Ga4AlP4N (Cm)

This crystal was modelled from Ga4AlP5 (Imm2; itself made from GaP by substitution) by replacing 20% of the P by N in an ordered pattern.

Structure relaxed by PBE in the program Quantum ESPRESSO. Also run on that structure: r2SCAN (VASP). Relaxed separately: the machine-learned potential SevenNet-0 and PBEsol (VASP).

Computing times, on virtual CPUs of a shared server
Method | k-points | One run
PBE (Quantum ESPRESSO) | 6×6×6 | 3.3 min on 8 CPUs
PBEsol (VASP) | 6×6×6 | not given
r2SCAN (VASP) | 6×6×6 | not given
SevenNet-0 | n/a | under 1 s on 1 CPU
One run is the wall time to compute the 10-atom cell from scratch, at fixed geometry with those k-points, plus any analysis of its bands, orbitals and charges, which differs between methods.

The formation energy's elemental references include orthorhombic P.

The crystal is monoclinic (Cm). Its primitive cell in extended XYZ format, in Å:
10
Lattice="-3.7654 0 0 0 0.0004 5.2714 -1.8827 9.4515 2.6364" pbc="T T T"
Al -1.883 0.011 2.714
N -1.883 5.672 3.914
P -3.765 7.444 6.577
P -1.883 9.329 3.972
P -1.883 2.012 3.959
P -3.765 3.9 1.303
Ga -3.765 5.671 4.98
Ga -1.883 7.277 2.727
Ga -3.765 1.877 5.35
Ga -1.883 4.067 2.726

Al has 4 P at 2.34 to 2.36 Å.

Property | PBE | SevenNet-0 | r2SCAN | PBEsol
Band gap (eV) | 0.44 | n/a | 0.75 | 0.39
Formation energy (eV/atom) | −0.376 | −0.355 | n/a | −0.378
Volume per atom (Å³) | 18.76 | 19.12 | n/a | 18.14
Bulk modulus (GPa) | n/a | 72 | n/a | n/a
Harmonic-mean electron mass (m_e) | 0.110 | n/a | 0.148 | 0.122
Harmonic-mean hole mass (m_e) | 0.38 | n/a | 0.37 | 0.37

In PBE the gap is nearly direct; the valence edge is mainly P p.

At 0 K, SevenNet-0 finds no imaginary vibration in a supercell of 80 atoms. Its PBE energy of mixing from Ga4AlP5 and Ga4AlN5 in the Imm2 structure is +126 meV/atom.